Crystal record: Y3TaCo8 (R3m)

Y3TaCo8 was derived from Y3TiCo8 (R3m) by replacing Ti by Ta.

Structure relaxed by PBEsol in the program GPAW. Also run on that structure: mBEEF (VASP). Relaxed separately: the machine-learned potential SevenNet-l3i5.

Computing times, on virtual CPUs of a shared Intel Xeon server
Method | k-points | One run
PBEsol (GPAW) | 8×8×8 | 24 min on 8 CPUs
mBEEF (VASP) | 8×8×8 | not given
r2SCAN (VASP) | 8×8×8 | not given
SevenNet-l3i5 | n/a | under 1 s on 1 CPU
PBEsol+DMFT (w2dynamics) | 8×8×8 | not given
One run is the wall time to compute the 12-atom cell from scratch, at fixed geometry with those k-points, plus any analysis of its bands, orbitals and charges, which differs between methods. DMFT's k-points and times are for primitive cells, which can have fewer atoms, and one run covers its bands and all the iterations of its loop.

mBEEF is a meta-GGA that was fitted to molecules, solids and adsorption together. The density of states is a broadened average over interpolated bands, and can be 20% or more from the value at the Fermi level itself. The spins were started parallel, and another order may lie lower. The k-mesh alone can make changes of about 3% in the density of states, so its trend here is hardly resolved.

The crystal is trigonal, R3m (No. 160, hexagonal axes), with a = 4.909 Å, c = 24.008 Å. Its sites are Ta 3a (0, 0, 0.6252); Co 3a (0, 0, 0.3140), 3a (0, 0, 0.8144), 9b (0.3392, 0.1696, 0.2347), 9b (0.5034, 0.0068, 0.0608); Y 3a (0, 0, 0.0020), 3a (0, 0, 0.1279), 3a (0, 0, 0.5018).

At 0 K, SevenNet-l3i5 finds no imaginary vibration in a supercell of 48 atoms.

Property | PBEsol | SevenNet-l3i5 | mBEEF
Formation energy (eV/atom) | −0.163 | −0.160 | n/a
Spin moment per atom (μB) | 0.43 | n/a | 0.56
Volume per atom (Å³) | 13.92 | 14.43 | n/a
Bulk modulus (GPa) | n/a | 117 | n/a
Density of states within 0.4 eV of E_F (states/eV per atom) | 1.27 | n/a | 0.62

It has no band gap in PBEsol, and the states at the Fermi level are mainly Co d. Local-orbital LDA in the program SIESTA disagrees on the spin moment per atom, giving 0.00 μB. OptB88-vdW in the program VASP disagrees on the spin moment per atom, giving 0.00 μB. Dynamical mean-field theory (PBEsol+DMFT in w2dynamics; U = 7.3 eV and J = 0.88 eV on Co d) describes the paramagnet at 600 K. Such results depend on U and J. The paramagnet is a Fermi liquid. It has a mass enhancement of 1.5 and no large unscreened d moment.